Monoclinic Pd5PtAg2 from first principles

This crystal was modelled from Pt3Ag (R-3m) by replacing 83.3% of the Pt by Pd in an ordered pattern.

How was it computed?
The geometry is from r2SCAN (our DFT code, 500 eV cutoff) under symmetry constraints. Single-point runs followed with LDA (VASP). Values from PBEsol (our DFT code) and the machine-learned potential PET-OMAD-S follow a separate relaxation.

Computing times, on virtual CPUs of a shared AMD EPYC server
Method | k-points | One run
r2SCAN (our DFT code) | 14×8×4 | 2.5 min on 1 CPU
PBEsol (our DFT code) | 14×8×4 | 92 s on 1 CPU
LDA (VASP) | 14×8×4 | not given
PET-OMAD-S | n/a | under 1 s on 1 CPU
One run is the wall time to compute the 8-atom cell from scratch, at fixed geometry with those k-points, plus any analysis of its bands, orbitals and charges, which differs between methods.

The density of states is a broadened average over interpolated bands, and can be 20% or more from the value at the Fermi level itself.

What does the calculation predict?
Property | r2SCAN | PBEsol | PET-OMAD-S | LDA
Formation energy (eV/atom) | −0.032 | −0.019 | −0.016 | n/a
Volume per atom (Å³) | 15.45 | 15.04 | 15.03 | n/a
Bulk modulus (GPa) | n/a | 190 | 174 | n/a
Density of states within 0.4 eV of E_F (states/eV per atom) | 1.18 | 1.25 | n/a | 1.29
Shear modulus (GPa) | n/a | 57 | 50 | n/a
Debye temperature from elasticity (K) | n/a | 285 | 266 | n/a

It has no band gap in r2SCAN, and the states at the Fermi level are mainly Pd d.

What is known of its stability?
At 0 K, r2SCAN finds no imaginary vibration at the zone centre. Its r2SCAN energy of mixing from Pt3Ag and Pd3Ag in the R-3m structure is −11 meV/atom.

Where are the atoms?
data_Pd5PtAg2
_symmetry_space_group_name_H-M 'P2/m'
_symmetry_Int_Tables_number 10
_cell_length_a 4.807
_cell_length_b 2.789
_cell_length_c 9.364
_cell_angle_alpha 90
_cell_angle_beta 100.17
_cell_angle_gamma 90
loop_
_atom_site_label
_atom_site_fract_x
_atom_site_fract_y
_atom_site_fract_z
Ag1 0 0.5 0.5
Ag2 0.5 0 0.5
Pd1 0 0 0
Pt1 0.5 0.5 0
Pd2 0.748 0 0.2462
Pd3 0.2482 0.5 0.247